Na2CaV2O7 (I4/mmm)

The starting structure is that of Li2CaTa2O7 (I4/mmm), with Ta replaced by V, and Li replaced by Na.

VASP relaxed the atoms and the lattice in PBE+U, with PBE PAW potentials (O, Na_pv, Ca_pv, V_pv), a 520 eV cutoff, Gaussian smearing of 0.05 eV, U = 3.25 eV on V d and 6×6×6 k-points along the computed cell's own vectors. r2SCAN was run once at that geometry, with no U, from the same starting spins. The spins are collinear and spin–orbit coupling is left out, so no moment has an orbital part. An atom's moment is the part within a sphere round it, so the atoms' moments needn't add up to the cell's.

Computing times, on virtual CPUs of a shared server
Method | k-points | Work | Runs | Total CPU time
PBE+U (VASP) | 6×6×6 | 1 cell of 12 atoms, relaxed | 6 | 2.2 h
r2SCAN (VASP) | 6×6×6 | 1 cell of 12 atoms, fixed geometry | 1 | 17 min
A total includes any relaxation, mostly from another method's geometry, and further runs for band edges, spin states, other properties or references, whose cells and meshes can differ.

A machine-learned potential finds that the relaxed structure, once disturbed, distorts and gains about 152 meV per atom or more. The PBE+U formation energy is against the pure elements, each relaxed by the same method but with no U on V. It includes the fitted corrections of Wang et al. (2021) that the Materials Project uses: −0.687 eV for each O and −1.700 eV for each V. In a test on known compounds, such values lay typically 0.05 eV per atom from measured enthalpies, and over 0.18 in one case of ten. It doesn't show whether the crystal is stable against other compounds.

Net spin moment of the 12-atom cell: PBE+U gives 0.00 μB, r2SCAN gives 0.00 μB
Formation energy: PBE+U gives −2.399 eV/atom
Volume: PBE+U gives 11.86 Å³ per atom

In PBE+U the state given has no atom with a moment of 0.1 μB or more, and a gap at the computed k-points. Its spins started with sizes of 3 μB on V. The crystal was first relaxed from a start with parallel spins, and two other patterns of signs were then tried at that geometry. Both ended with much the same moments as the first. An order that wasn't tried may lie lower. The relaxation kept the symmetry of the atoms and their starting spins. Any distortions of under 0.02 Å were then averaged out.

The crystal is tetragonal, I4/mmm (No. 139), with a = 3.855 Å, c = 19.151 Å. These and the sites are of the conventional cell, and the computed one has 12 atoms.

Element | Site | Position | Spin moment in PBE+U (μB) | Spin moment in r2SCAN (μB)
O | 8g | 0, 1/2, 0.0927 | 0.00 | 0.00
O | 4e | 0, 0, 0.3062 | 0.00 | 0.00
O | 2b | 0, 0, 1/2 | 0.00 | 0.00
Na | 4d | 0, 1/2, 1/4 | 0.00 | 0.00
Ca | 2a | 0, 0, 0 | 0.00 | 0.00
V | 4e | 0, 0, 0.3989 | 0.00 | 0.00